Relaxed structures: Pt5Al3

In Pt5Al3, one Al atom in 12 (next to 2 Al and 10 Pt) was replaced by Ni, As or Tl. All runs used one cell of 32 atoms, in which the atoms and the lattice relaxed.

Pt5Al3 (Pbam), relaxed in HISS:
{"group": "Pbam", "cell": {"a": 5.411, "b": 10.722, "c": 3.951}, "sites": [["Al", "2c", 0, 0.5, 0], ["Al", "4h", 0.1796, 0.8594, 0.5], ["Pt", "2a", 0, 0, 0], ["Pt", "4g", 0.0706, 0.2683, 0], ["Pt", "4h", 0.2065, 0.607, 0.5]]}

Ni substituting for Al (next to 2 Al and 10 Pt) in Pt5Al3 (Pbam), 1 in 12, relaxed in r2SCAN:
32
Lattice="-5.4151 0.0057 -3.9774 5.4151 -0.0057 -3.9774 0.0113 -10.7218 0" pbc="T T T"
Pt 1.535 -9.48 -5.966
Al -1.018 -9.255 -5.966
Al 1.73 -6.84 -5.966
Pt -1.099 -6.514 -5.966
Pt 1.121 -4.192 -5.966
Al -1.706 -3.816 -5.966
Ni 1.107 -1.395 -5.966
Pt -1.625 -1.106 -5.966
Al 2.588 -0.077 -4.065
Pt -0.072 -10.669 -3.973
Pt 5.343 -10.675 -3.982
Pt -2.282 -8.27 -3.968
Pt 3.133 -8.276 -3.987
Pt -4.998 -7.814 -4.003
Pt 0.417 -7.819 -3.952
Pt -2.735 -5.404 -3.977
Pt 2.681 -5.41 -3.978
Al -0.026 -5.328 -3.988
Al 5.389 -5.334 -3.966
Pt -0.309 -2.812 -4.005
Pt 5.106 -2.818 -3.95
Pt -3.023 -2.577 -4.017
Pt 2.392 -2.583 -3.938
Al -2.828 -0.071 -3.889
Pt 1.642 -9.614 -1.989
Al -0.954 -9.252 -1.989
Al 1.743 -6.869 -1.989
Pt -1.101 -6.493 -1.989
Pt 1.093 -4.233 -1.989
Al -1.685 -3.845 -1.989
Al 1.024 -1.494 -1.989
Pt -1.57 -1.227 -1.989

Ni substituting for Al (next to 2 Al and 10 Pt) in Pt5Al3 (Pbam), 1 in 12, relaxed in PBEsol:
32
Lattice="-5.4002 0.0097 -3.9615 5.4002 -0.0097 -3.9615 0.0192 -10.6881 0" pbc="T T T"
Pt 1.53 -9.443 -5.942
Al -1.023 -9.222 -5.942
Al 1.718 -6.818 -5.942
Pt -1.098 -6.5 -5.942
Pt 1.13 -4.167 -5.942
Al -1.688 -3.806 -5.942
Ni 1.112 -1.393 -5.942
Pt -1.617 -1.105 -5.942
Al 2.582 -0.078 -4.055
Pt 5.341 -10.652 -3.962
Pt -0.059 -10.642 -3.961
Pt -2.293 -8.22 -3.951
Pt 3.107 -8.229 -3.972
Pt -5.001 -7.809 -3.988
Pt -2.72 -5.38 -3.962
Pt 2.681 -5.389 -3.961
Al -0.017 -5.314 -3.975
Pt -0.289 -2.786 -3.994
Pt -2.996 -2.579 -3.996
Pt 0.399 -7.819 -3.935
Al 5.383 -5.324 -3.948
Pt 5.112 -2.796 -3.929
Pt 2.404 -2.589 -3.927
Al -2.818 -0.068 -3.868
Pt 1.643 -9.584 -1.981
Al -0.958 -9.224 -1.981
Al 1.73 -6.852 -1.981
Pt -1.097 -6.476 -1.981
Pt 1.095 -4.212 -1.981
Al -1.662 -3.833 -1.981
Al 1.032 -1.494 -1.981
Pt -1.555 -1.227 -1.981

Ni substituting for Al (next to 2 Al and 10 Pt) in Pt5Al3 (Pbam), 1 in 12, relaxed in r2SCAN+rVV10:
32
Lattice="-5.4007 0.0061 -3.9666 5.4007 -0.0061 -3.9666 0.0121 -10.6923 0" pbc="T T T"
Pt 1.533 -9.455 -5.95
Al -1.019 -9.229 -5.95
Al 1.719 -6.819 -5.95
Pt -1.098 -6.498 -5.95
Pt 1.12 -4.176 -5.95
Al -1.695 -3.81 -5.95
Ni 1.106 -1.393 -5.95
Pt -1.617 -1.106 -5.95
Al 2.584 -0.075 -4.052
Pt -0.066 -10.643 -3.964
Pt 5.335 -10.649 -3.969
Pt -2.283 -8.24 -3.958
Pt 3.118 -8.246 -3.976
Pt -4.991 -7.8 -3.991
Pt -2.726 -5.386 -3.966
Pt 2.675 -5.392 -3.968
Al -0.025 -5.314 -3.978
Al 5.376 -5.32 -3.956
Pt -0.304 -2.799 -3.994
Pt -3.011 -2.572 -4.003
Pt 0.41 -7.806 -3.942
Pt 5.097 -2.805 -3.939
Pt 2.39 -2.578 -3.93
Al -2.817 -0.069 -3.881
Pt 1.636 -9.584 -1.983
Al -0.96 -9.23 -1.983
Al 1.732 -6.849 -1.983
Pt -1.1 -6.478 -1.983
Pt 1.091 -4.218 -1.983
Al -1.674 -3.836 -1.983
Al 1.025 -1.488 -1.983
Pt -1.566 -1.222 -1.983

Ni substituting for Al (next to 2 Al and 10 Pt) in Pt5Al3 (Pbam), 1 in 12, relaxed in HSE06:
32
Lattice="-5.4118 0.0082 -3.9752 5.4118 -0.0082 -3.9752 0.0162 -10.6802 0" pbc="T T T"
Pt 1.542 -9.441 -5.963
Al -0.993 -9.212 -5.963
Al 1.757 -6.826 -5.963
Pt -1.08 -6.482 -5.963
Pt 1.105 -4.178 -5.963
Al -1.711 -3.777 -5.963
Ni 1.107 -1.381 -5.963
Pt -1.632 -1.093 -5.963
Al 2.565 -0.092 -4.071
Pt -0.081 -10.612 -3.961
Pt 5.331 -10.621 -3.989
Pt -2.263 -8.241 -3.967
Pt 3.149 -8.249 -3.983
Pt -4.977 -7.776 -4.003
Pt -2.737 -5.396 -3.973
Pt 2.675 -5.404 -3.978
Al -0.028 -5.3 -3.985
Al 5.383 -5.308 -3.966
Pt -0.309 -2.793 -3.992
Pt 5.102 -2.801 -3.959
Pt -3.019 -2.584 -4.027
Pt 0.435 -7.784 -3.948
Pt 2.393 -2.592 -3.924
Al -2.847 -0.084 -3.879
Pt 1.658 -9.583 -1.988
Al -0.931 -9.201 -1.988
Al 1.771 -6.859 -1.988
Pt -1.086 -6.462 -1.988
Pt 1.091 -4.229 -1.988
Al -1.708 -3.813 -1.988
Al 1.002 -1.503 -1.988
Pt -1.583 -1.222 -1.988

As substituting for Al (next to 2 Al and 10 Pt) in Pt5Al3 (Pbam), 1 in 12, relaxed in r2SCAN:
32
Lattice="-5.4342 -0.0086 -3.9713 5.4342 0.0086 -3.9713 -0.0171 -10.9078 0" pbc="T T T"
Pt 1.525 -9.569 -5.957
Al -1.031 -9.349 -5.957
Al 1.694 -6.971 -5.957
Pt -1.106 -6.639 -5.957
Pt 1.028 -4.436 -5.957
Al -1.724 -3.901 -5.957
As 0.792 -1.696 -5.957
Pt -1.713 -1.009 -5.957
Al 2.667 -10.892 -4.082
Pt -0.029 -10.834 -3.977
Pt 5.406 -10.826 -3.966
Pt -2.334 -8.385 -3.976
Pt 3.1 -8.377 -3.966
Pt -5.055 -7.964 -4.031
Pt -2.708 -5.462 -3.973
Pt 2.727 -5.454 -3.97
Pt 5.099 -2.968 -4.024
Pt -3.028 -2.538 -3.979
Pt 2.406 -2.53 -3.964
Al -2.767 -10.9 -3.86
Pt 0.379 -7.956 -3.912
Al -0.028 -5.477 -3.914
Pt -0.335 -2.977 -3.919
Pt 1.628 -9.763 -1.986
Al -0.984 -9.404 -1.986
Al 1.75 -6.961 -1.986
Pt -1.189 -6.656 -1.986
Pt 1.177 -4.3 -1.986
Al -1.784 -3.955 -1.986
Al 1.056 -1.503 -1.986
Pt -1.465 -1.201 -1.986
Al -0.028 -5.477 -0.057

As substituting for Al (next to 2 Al and 10 Pt) in Pt5Al3 (Pbam), 1 in 12, relaxed in PBEsol:
32
Lattice="-5.4189 -0.0002 -3.9643 5.4189 0.0002 -3.9643 -0.0003 -10.8335 0" pbc="T T T"
Pt 1.526 -9.529 -5.946
Al -1.03 -9.292 -5.946
Al 1.696 -6.927 -5.946
Pt -1.098 -6.589 -5.946
Pt 1.055 -4.378 -5.946
Al -1.687 -3.872 -5.946
As 0.863 -1.608 -5.946
Pt -1.704 -1.033 -5.946
Al 2.666 0 -4.062
Pt -0.035 -10.768 -3.963
Pt 5.384 -10.768 -3.965
Pt -2.332 -8.312 -3.969
Pt 3.087 -8.312 -3.96
Pt -5.046 -7.918 -4.013
Pt -2.697 -5.431 -3.966
Pt 2.722 -5.43 -3.963
Pt 5.114 -2.919 -4.006
Pt -2.996 -2.559 -3.977
Pt 2.423 -2.559 -3.952
Pt 0.373 -7.918 -3.916
Al -0.014 -5.429 -3.916
Pt -0.305 -2.919 -3.923
Al -2.753 0 -3.866
Pt 1.623 -9.695 -1.982
Al -0.986 -9.328 -1.982
Al 1.74 -6.925 -1.982
Pt -1.166 -6.604 -1.982
Pt 1.182 -4.264 -1.982
Al -1.748 -3.916 -1.982
Al 1.051 -1.505 -1.982
Pt -1.481 -1.2 -1.982
Al -0.014 -5.429 -0.048

As substituting for Al (next to 2 Al and 10 Pt) in Pt5Al3 (Pbam), 1 in 12, relaxed in r2SCAN+rVV10:
32
Lattice="-5.4211 -0.0076 -3.962 5.4211 0.0076 -3.962 -0.0153 -10.8644 0" pbc="T T T"
Pt 1.522 -9.541 -5.943
Al -1.034 -9.315 -5.943
Al 1.686 -6.943 -5.943
Pt -1.105 -6.61 -5.943
Pt 1.037 -4.405 -5.943
Al -1.713 -3.89 -5.943
As 0.818 -1.663 -5.943
Pt -1.703 -1.021 -5.943
Al 2.666 -10.85 -4.067
Pt -0.028 -10.798 -3.966
Pt 5.393 -10.791 -3.958
Pt -2.335 -8.345 -3.967
Pt 3.086 -8.338 -3.958
Pt -5.049 -7.939 -4.017
Pt -2.704 -5.442 -3.964
Pt 2.717 -5.434 -3.96
Pt 5.089 -2.946 -4.007
Pt -3.02 -2.536 -3.965
Pt 2.401 -2.528 -3.959
Al -2.755 -10.858 -3.857
Pt 0.372 -7.932 -3.907
Al -0.025 -5.452 -3.909
Pt -0.332 -2.953 -3.917
Pt 1.623 -9.723 -1.981
Al -0.989 -9.367 -1.981
Al 1.736 -6.934 -1.981
Pt -1.183 -6.628 -1.981
Pt 1.17 -4.276 -1.981
Al -1.763 -3.943 -1.981
Al 1.056 -1.498 -1.981
Pt -1.465 -1.2 -1.981
Al -0.025 -5.452 -0.053

As substituting for Al (next to 2 Al and 10 Pt) in Pt5Al3 (Pbam), 1 in 12, relaxed in HSE06:
32
Lattice="-5.4338 -0.0057 -3.9596 5.4338 0.0057 -3.9596 -0.0114 -10.8731 0" pbc="T T T"
Pt -0.011 -10.818 -7.908
Pt 1.532 -9.547 -5.939
Al -1.011 -9.306 -5.939
Al 1.714 -6.955 -5.939
Pt -1.098 -6.616 -5.939
Pt 1.034 -4.421 -5.939
Al -1.75 -3.868 -5.939
As 0.798 -1.669 -5.939
Pt -1.71 -1.017 -5.939
Al 2.681 -10.856 -4.068
Pt -0.011 -10.818 -3.97
Pt -2.329 -8.357 -3.962
Pt 3.105 -8.351 -3.958
Pt -5.05 -7.943 -4.019
Pt -2.705 -5.44 -3.965
Pt 2.729 -5.434 -3.954
Pt 5.082 -2.962 -4.002
Pt 2.384 -2.513 -3.97
Al -2.753 -10.862 -3.851
Pt 0.384 -7.937 -3.9
Al -0.025 -5.46 -3.906
Pt -0.352 -2.968 -3.917
Pt -3.05 -2.519 -3.949
Pt 1.644 -9.745 -1.98
Al -0.952 -9.363 -1.98
Al 1.77 -6.955 -1.98
Pt -1.181 -6.629 -1.98
Pt 1.166 -4.286 -1.98
Al -1.787 -3.935 -1.98
Al 1.043 -1.521 -1.98
Pt -1.47 -1.186 -1.98
Al -0.025 -5.46 -0.053

Tl substituting for Al (next to 2 Al and 10 Pt) in Pt5Al3 (Pbam), 1 in 12, relaxed in r2SCAN:
32
Lattice="-5.4485 0.0325 -3.9965 5.4485 -0.0325 -3.9965 0.0646 -10.8965 0" pbc="T T T"
Pt 1.591 -9.606 -5.995
Al -0.979 -9.331 -5.995
Al 1.77 -6.973 -5.995
Pt -1.077 -6.614 -5.995
Pt 1.097 -4.419 -5.995
Al -1.644 -3.89 -5.995
Tl 0.965 -1.556 -5.995
Pt -1.755 -0.994 -5.995
Al 2.743 -10.904 -4.057
Pt 5.156 -3.01 -4.102
Pt -2.972 -2.606 -4.089
Pt -0.03 -10.768 -3.955
Pt 5.419 -10.801 -4.038
Pt -2.282 -8.363 -3.997
Pt 3.167 -8.395 -3.996
Pt -5.003 -7.895 -4.02
Pt 0.446 -7.928 -3.973
Pt -2.681 -5.475 -3.982
Al 0.013 -5.462 -3.961
Pt 2.767 -5.508 -4.011
Al -2.706 -10.871 -3.936
Pt -0.293 -2.978 -3.891
Pt 2.477 -2.638 -3.904
Pt 1.665 -9.725 -1.998
Al -0.944 -9.345 -1.998
Al 1.795 -6.983 -1.998
Pt -1.102 -6.641 -1.998
Pt 1.232 -4.367 -1.998
Al -1.757 -3.938 -1.998
Al 1.037 -1.508 -1.998
Pt -1.516 -1.216 -1.998
Al 0.013 -5.462 -0.036

Tl substituting for Al (next to 2 Al and 10 Pt) in Pt5Al3 (Pbam), 1 in 12, relaxed in PBEsol:
32
Lattice="-5.4332 0.0293 -3.9816 5.4332 -0.0293 -3.9816 0.0581 -10.8501 0" pbc="T T T"
Pt 1.573 -9.559 -5.972
Al -0.994 -9.294 -5.972
Al 1.744 -6.94 -5.972
Pt -1.079 -6.586 -5.972
Pt 1.097 -4.388 -5.972
Al -1.629 -3.87 -5.972
Tl 0.983 -1.54 -5.972
Pt -1.739 -1.01 -5.972
Pt 5.155 -2.97 -4.08
Pt -2.953 -2.609 -4.065
Al 2.732 -10.856 -4.044
Pt 5.403 -10.767 -4.022
Pt -2.302 -8.308 -3.983
Pt 3.131 -8.337 -3.98
Pt -5.018 -7.889 -4.007
Pt 0.416 -7.918 -3.956
Pt 2.755 -5.479 -3.993
Pt -2.679 -5.45 -3.97
Al -2.701 -10.826 -3.919
Pt -0.03 -10.737 -3.941
Al 0.013 -5.437 -3.944
Pt -0.279 -2.941 -3.883
Pt 2.48 -2.638 -3.898
Pt 1.655 -9.685 -1.991
Al -0.958 -9.309 -1.991
Al 1.774 -6.955 -1.991
Pt -1.112 -6.618 -1.991
Pt 1.228 -4.332 -1.991
Al -1.737 -3.923 -1.991
Al 1.045 -1.507 -1.991
Pt -1.508 -1.216 -1.991
Al 0.013 -5.437 -0.038

Tl substituting for Al (next to 2 Al and 10 Pt) in Pt5Al3 (Pbam), 1 in 12, relaxed in r2SCAN+rVV10:
32
Lattice="-5.4351 0.0304 -3.9865 5.4351 -0.0304 -3.9865 0.0603 -10.8564 0" pbc="T T T"
Pt 1.585 -9.571 -5.98
Al -0.984 -9.3 -5.98
Al 1.756 -6.945 -5.98
Pt -1.078 -6.589 -5.98
Pt 1.097 -4.395 -5.98
Al -1.637 -3.879 -5.98
Tl 0.976 -1.545 -5.98
Pt -1.741 -1.005 -5.98
Pt 5.145 -2.984 -4.086
Pt -2.963 -2.602 -4.076
Al 2.734 -10.864 -4.043
Pt 5.406 -10.766 -4.027
Pt 3.15 -8.357 -3.985
Pt -2.285 -8.327 -3.988
Pt -5.001 -7.876 -4.01
Pt 0.435 -7.906 -3.963
Pt -2.681 -5.456 -3.974
Pt 2.754 -5.486 -3.999
Al 0.009 -5.439 -3.953
Al -2.701 -10.833 -3.93
Pt -0.029 -10.736 -3.946
Pt -0.29 -2.953 -3.887
Pt 2.472 -2.632 -3.897
Pt 1.656 -9.687 -1.993
Al -0.954 -9.316 -1.993
Al 1.781 -6.955 -1.993
Pt -1.104 -6.616 -1.993
Pt 1.22 -4.344 -1.993
Al -1.742 -3.928 -1.993
Al 1.039 -1.502 -1.993
Pt -1.515 -1.21 -1.993
Al 0.009 -5.439 -0.034

Tl substituting for Al (next to 2 Al and 10 Pt) in Pt5Al3 (Pbam), 1 in 12, relaxed in HSE06:
32
Lattice="-5.4462 0.0431 -3.9912 5.4462 -0.0431 -3.9912 0.086 -10.8537 0" pbc="T T T"
Pt 1.612 -9.578 -5.987
Al -0.941 -9.282 -5.987
Al 1.811 -6.958 -5.987
Pt -1.054 -6.58 -5.987
Pt 1.109 -4.395 -5.987
Al -1.662 -3.852 -5.987
Tl 0.957 -1.546 -5.987
Pt -1.759 -0.999 -5.987
Al 2.76 -10.872 -4.051
Pt 5.147 -3 -4.089
Pt -2.981 -2.598 -4.076
Pt 5.432 -10.77 -4.032
Pt -0.015 -10.727 -3.95
Pt 3.198 -8.375 -3.993
Pt -2.248 -8.331 -3.989
Pt 0.476 -7.89 -3.969
Pt -4.97 -7.847 -4.013
Pt -2.677 -5.458 -3.978
Pt 2.769 -5.501 -4.004
Al 0.02 -5.434 -3.964
Al -2.686 -10.829 -3.931
Pt -0.299 -2.957 -3.893
Pt 2.465 -2.642 -3.906
Pt 1.692 -9.699 -1.996
Al -0.896 -9.291 -1.996
Al 1.832 -6.975 -1.996
Pt -1.069 -6.601 -1.996
Pt 1.219 -4.357 -1.996
Al -1.76 -3.906 -1.996
Al 1.02 -1.521 -1.996
Pt -1.528 -1.204 -1.996
Al 0.02 -5.434 -0.027

Tl substituting for Al (next to 2 Al and 10 Pt) in Pt5Al3 (Pbam), 1 in 12, relaxed in HISS:
32
Lattice="-5.432 0.0429 -3.9805 5.432 -0.0429 -3.9805 0.0857 -10.811 0" pbc="T T T"
Pt 1.61 -9.543 -5.971
Al -0.935 -9.246 -5.971
Al 1.812 -6.932 -5.971
Pt -1.049 -6.552 -5.971
Pt 1.113 -4.371 -5.971
Al -1.667 -3.84 -5.971
Tl 0.959 -1.534 -5.971
Pt -1.749 -1.006 -5.971
Pt 5.13 -2.982 -4.07
Pt -2.979 -2.592 -4.063
Pt 5.415 -10.728 -4.021
Pt -2.236 -8.302 -3.977
Pt 3.196 -8.345 -3.984
Pt 0.48 -7.855 -3.96
Pt -4.951 -7.812 -4.001
Pt 2.755 -5.484 -3.991
Pt -2.677 -5.441 -3.97
Al 0.018 -5.408 -3.958
Al 2.667 -0.021 -4.036
Pt -0.017 -10.685 -3.94
Pt -0.302 -2.939 -3.891
Pt 2.453 -2.635 -3.898
Al -2.765 0.022 -3.925
Pt 1.687 -9.661 -1.99
Al -0.892 -9.254 -1.99
Al 1.829 -6.949 -1.99
Pt -1.061 -6.568 -1.99
Pt 1.203 -4.338 -1.99
Al -1.749 -3.893 -1.99
Al 1.015 -1.516 -1.99
Pt -1.529 -1.201 -1.99
Al 0.018 -5.408 -0.022
